Relaxed structures: InGaAl3Sb5

Films of InGaAl3Sb5 with (010) faces were cut to different thicknesses. Each has the bulk's composition, and bare surfaces. Indices refer to the conventional cell of the ordered crystal (Cm). The in-plane lattice was held at the bulk's, and all atoms relaxed.

InGaAl3Sb5 (Cm), relaxed in HSE06 (VASP):
{"group": "Cm", "cell": {"a": 22.923, "b": 4.408, "c": 6.234, "beta": 105.77}, "sites": [["Al", "2a", 0.0973, 0.5, 0.5975], ["Al", "2a", 0.3027, 0.5, 0.8036], ["Al", "2a", 0.4024, 0, 0.4015], ["Ga", "2a", 0.4978, 0.5, 0.9965], ["In", "2a", 0.1998, 0, 0.1995], ["Sb", "2a", 0, 0.5, 0.2434], ["Sb", "2a", 0.0944, 0, 0.8379], ["Sb", "2a", 0.2001, 0.5, 0.4753], ["Sb", "2a", 0.3052, 0, 0.0492], ["Sb", "2a", 0.4003, 0.5, 0.6454]]}

The (010) surface of InGaAl3Sb5 (Cm), 4.4 Å film, relaxed in HSE06 (VASP):
20
Lattice="22.0605 -0.0001 0 -0.0013 6.234 0 0 0 15.2031" pbc="T T F"
Sb 13.102 4.47 6.103
Sb 17.774 4.47 6.099
Sb 4.416 4.279 6.279
Sb 0.053 4.473 6.296
Sb 8.772 4.464 6.294
In 15.438 3.356 7.216
Ga 10.987 3.381 7.268
Al 19.894 3.389 7.275
Al 2.193 3.338 7.399
Al 6.636 3.341 7.411
Al 13.224 0.221 7.805
Al 17.667 0.224 7.792
Al 8.864 0.273 7.928
Ga 22.018 0.264 7.935
In 4.408 0.239 7.987
Sb 15.447 1.162 8.924
Sb 19.803 1.347 8.909
Sb 11.084 1.356 8.907
Sb 2.072 1.353 9.1
Sb 6.745 1.353 9.104

The (010) surface of InGaAl3Sb5 (Cm), 4.4 Å film, relaxed in PBEsol (VASP):
20
Lattice="22.0229 0 0 -0.0013 6.2137 0 0 0 15.2031" pbc="T T F"
Sb 13.078 4.439 6.099
Sb 17.736 4.438 6.091
Sb 4.41 4.255 6.266
Sb 8.764 4.439 6.285
Sb 0.055 4.463 6.296
In 15.407 3.351 7.242
Ga 10.968 3.383 7.28
Al 19.86 3.393 7.296
Al 2.192 3.338 7.417
Al 6.626 3.338 7.429
Al 13.204 0.231 7.786
Al 17.638 0.231 7.774
Al 8.849 0.286 7.907
Ga 21.98 0.276 7.923
In 4.396 0.244 7.961
Sb 15.423 1.148 8.937
Sb 19.776 1.332 8.918
Sb 11.067 1.357 8.907
Sb 2.067 1.332 9.104
Sb 6.725 1.331 9.112

The (010) surface of InGaAl3Sb5 (Cm), 4.4 Å film, relaxed in r2SCAN (VASP):
20
Lattice="22.0966 -0.0015 0 -0.0017 6.2376 0 0 0 15.2031" pbc="T T F"
Sb 13.123 4.469 6.106
Sb 17.796 4.468 6.1
Sb 4.424 4.27 6.27
Sb 0.055 4.486 6.309
Sb 8.79 4.468 6.304
In 15.459 3.35 7.225
Ga 11.006 3.392 7.263
Al 19.926 3.397 7.27
Al 2.198 3.34 7.395
Al 6.646 3.34 7.409
Al 13.247 0.22 7.808
Al 17.695 0.22 7.795
Al 8.879 0.279 7.933
Ga 22.055 0.272 7.94
In 4.412 0.232 7.978
Sb 15.473 1.15 8.933
Sb 19.839 1.348 8.899
Sb 11.104 1.366 8.894
Sb 6.749 1.35 9.103
Sb 2.076 1.351 9.097

The (010) surface of InGaAl3Sb5 (Cm), 6.6 Å film, relaxed in HSE06 (VASP):
30
Lattice="22.0605 -0.0001 0 -0.0013 6.234 0 0 0 17.4062" pbc="T T F"
Sb 4.411 4.57 6.134
Sb 0.043 4.744 6.285
Sb 8.786 4.716 6.288
Sb 13.085 4.752 6.257
Sb 17.794 4.763 6.251
In 15.444 3.339 6.884
Al 2.208 3.354 6.95
Al 6.61 3.352 6.961
Ga 10.955 3.37 6.98
Al 19.932 3.389 6.98
Sb 15.451 1.163 8.703
Sb 6.688 1.343 8.703
Sb 11.017 1.337 8.703
Sb 2.126 1.354 8.703
Sb 19.867 1.352 8.703
In 4.402 5.874 8.703
Al 8.842 5.95 8.703
Al 13.175 5.928 8.703
Al 17.721 5.922 8.703
Ga 22.031 5.961 8.703
Al 6.61 3.352 10.445
Ga 10.955 3.37 10.426
Al 19.932 3.389 10.426
In 15.444 3.339 10.522
Al 2.208 3.354 10.456
Sb 0.043 4.744 11.121
Sb 8.786 4.716 11.119
Sb 13.085 4.752 11.15
Sb 17.794 4.763 11.155
Sb 4.411 4.57 11.273

The (010) surface of InGaAl3Sb5 (Cm), 6.6 Å film, relaxed in PBEsol (VASP):
30
Lattice="22.0229 0 0 -0.0013 6.2137 0 0 0 17.4062" pbc="T T F"
Sb 4.409 4.551 6.105
Sb 13.059 4.741 6.244
Sb 17.751 4.762 6.236
Sb 8.777 4.708 6.289
Sb 0.053 4.759 6.294
In 15.412 3.338 6.913
Al 2.216 3.359 6.993
Al 6.593 3.354 7.01
Ga 10.936 3.377 7.009
Al 19.899 3.408 7.007
Sb 15.425 1.14 8.703
Sb 2.128 1.319 8.703
Sb 6.664 1.3 8.703
Sb 10.995 1.334 8.703
Sb 19.835 1.347 8.703
In 4.39 5.774 8.703
Al 8.84 5.9 8.703
Al 13.139 5.877 8.703
Al 17.702 5.872 8.703
Ga 21.978 5.928 8.703
Al 2.216 3.359 10.413
Al 6.593 3.354 10.397
Ga 10.936 3.377 10.397
Al 19.899 3.408 10.399
In 15.412 3.338 10.493
Sb 8.777 4.708 11.118
Sb 0.053 4.759 11.112
Sb 13.059 4.741 11.162
Sb 17.751 4.762 11.17
Sb 4.409 4.551 11.301

The (010) surface of InGaAl3Sb5 (Cm), 6.6 Å film, relaxed in r2SCAN (VASP):
30
Lattice="22.0966 -0.0015 0 -0.0017 6.2376 0 0 0 17.4062" pbc="T T F"
Sb 4.421 4.567 6.119
Sb 17.817 4.764 6.243
Sb 8.808 4.716 6.289
Sb 13.104 4.75 6.251
Sb 0.044 4.756 6.288
In 15.466 3.337 6.885
Al 2.212 3.357 6.943
Al 6.622 3.352 6.955
Ga 10.975 3.377 6.985
Al 19.965 3.394 6.969
Sb 15.476 1.152 8.703
Sb 6.695 1.343 8.703
Sb 11.037 1.342 8.703
Sb 2.127 1.358 8.703
Sb 19.899 1.358 8.703
In 4.405 5.863 8.703
Al 13.192 5.925 8.703
Al 17.752 5.92 8.703
Al 8.859 5.957 8.703
Ga 22.06 5.974 8.703
Ga 10.975 3.377 10.421
Al 19.965 3.394 10.437
In 15.466 3.337 10.521
Al 2.212 3.357 10.464
Al 6.622 3.352 10.451
Sb 8.808 4.716 11.117
Sb 0.044 4.756 11.119
Sb 13.104 4.75 11.155
Sb 17.817 4.764 11.163
Sb 4.421 4.567 11.287

The (010) surface of InGaAl3Sb5 (Cm), 8.8 Å film, relaxed in HSE06 (VASP):
40
Lattice="22.0605 -0.0001 0 -0.0013 6.234 0 0 0 19.6092" pbc="T T F"
Sb 4.409 4.553 6.15
Sb 13.066 4.749 6.162
Sb 17.814 4.753 6.159
Sb 8.777 4.723 6.275
Sb 0.052 4.75 6.295
In 15.442 3.438 6.942
Al 2.207 3.424 7.107
Al 6.612 3.428 7.11
Ga 10.955 3.439 7.061
Al 19.932 3.456 7.076
Al 13.177 6.05 8.502
Al 17.712 6.04 8.504
In 4.406 6.017 8.594
Al 8.851 6.069 8.594
Ga 22.028 6.081 8.619
Sb 15.448 1.241 8.674
Sb 6.707 1.433 8.841
Sb 11.027 1.422 8.761
Sb 19.855 1.422 8.772
Sb 2.114 1.436 8.85
Sb 8.824 4.54 10.838
Sb 17.737 4.55 10.768
Sb 22.057 4.538 10.849
Sb 13.143 4.553 10.759
Sb 4.417 4.358 10.935
In 15.437 2.9 11.015
Ga 10.998 2.964 10.99
Al 19.881 2.952 11.015
Al 2.148 2.933 11.107
Al 6.682 2.923 11.105
Al 8.902 0.339 12.533
Al 13.238 0.307 12.502
Al 17.643 0.311 12.5
Ga 21.986 0.322 12.548
In 4.412 0.321 12.667
Sb 11.083 1.633 13.314
Sb 19.808 1.606 13.335
Sb 2.037 1.632 13.448
Sb 15.44 1.436 13.459
Sb 6.785 1.636 13.45

The (010) surface of InGaAl3Sb5 (Cm), 8.8 Å film, relaxed in PBEsol (VASP):
40
Lattice="22.0229 0 0 -0.0013 6.2137 0 0 0 19.6092" pbc="T T F"
Sb 4.404 4.549 6.134
Sb 17.776 4.734 6.144
Sb 13.041 4.726 6.152
Sb 8.771 4.71 6.266
Sb 0.054 4.757 6.301
In 15.413 3.442 6.98
Al 2.209 3.436 7.136
Al 6.599 3.439 7.14
Ga 10.936 3.441 7.086
Al 19.898 3.464 7.108
Al 13.152 6.015 8.498
Al 17.683 5.999 8.499
In 4.393 5.977 8.594
Al 8.84 6.039 8.591
Ga 21.989 6.059 8.625
Sb 15.423 1.223 8.679
Sb 6.69 1.414 8.845
Sb 11.01 1.419 8.768
Sb 19.822 1.407 8.781
Sb 2.109 1.421 8.855
Sb -0.002 4.525 10.841
Sb 8.809 4.514 10.828
Sb 13.12 4.528 10.755
Sb 17.701 4.521 10.764
Sb 4.411 4.33 10.931
In 15.405 2.87 11.016
Al 19.852 2.932 11.018
Ga 10.978 2.952 10.984
Al 2.141 2.908 11.111
Al 6.672 2.892 11.11
Al 13.221 0.329 12.473
Al 17.611 0.333 12.469
Ga 21.948 0.334 12.524
Al 8.887 0.357 12.501
In 4.402 0.336 12.629
Sb 11.066 1.65 13.309
Sb 19.783 1.603 13.343
Sb 15.416 1.442 13.475
Sb 2.03 1.619 13.458
Sb 6.765 1.627 13.466

The (010) surface of InGaAl3Sb5 (Cm), 8.8 Å film, relaxed in r2SCAN (VASP):
40
Lattice="22.0966 -0.0015 0 -0.0017 6.2376 0 0 0 19.6092" pbc="T T F"
Sb 4.417 4.554 6.137
Sb 13.083 4.75 6.156
Sb 17.839 4.754 6.151
Sb 8.795 4.728 6.276
Sb 0.054 4.766 6.302
In 15.463 3.44 6.936
Al 2.211 3.425 7.09
Al 6.622 3.427 7.093
Ga 10.97 3.443 7.05
Al 19.966 3.456 7.056
Al 13.197 6.049 8.505
Al 17.743 6.037 8.504
In 4.411 6.011 8.597
Al 8.866 6.074 8.601
Ga 22.063 6.086 8.632
Sb 15.474 1.234 8.663
Sb 11.046 1.427 8.748
Sb 2.116 1.437 8.84
Sb 6.715 1.433 8.832
Sb 19.89 1.424 8.759
Sb 8.841 4.543 10.85
Sb 13.164 4.555 10.77
Sb 17.763 4.551 10.777
Sb 4.425 4.354 10.946
Sb -0.003 4.546 10.861
In 15.46 2.891 11.013
Ga 11.016 2.968 10.977
Al 19.915 2.954 11.009
Al 2.15 2.931 11.105
Al 6.695 2.919 11.105
Al 13.261 0.305 12.519
Al 17.672 0.307 12.517
Al 8.919 0.338 12.553
Ga 22.02 0.323 12.559
In 4.416 0.322 12.673
Sb 11.104 1.647 13.307
Sb 19.844 1.608 13.334
Sb 15.466 1.435 13.473
Sb 2.035 1.632 13.453
Sb 6.791 1.636 13.459
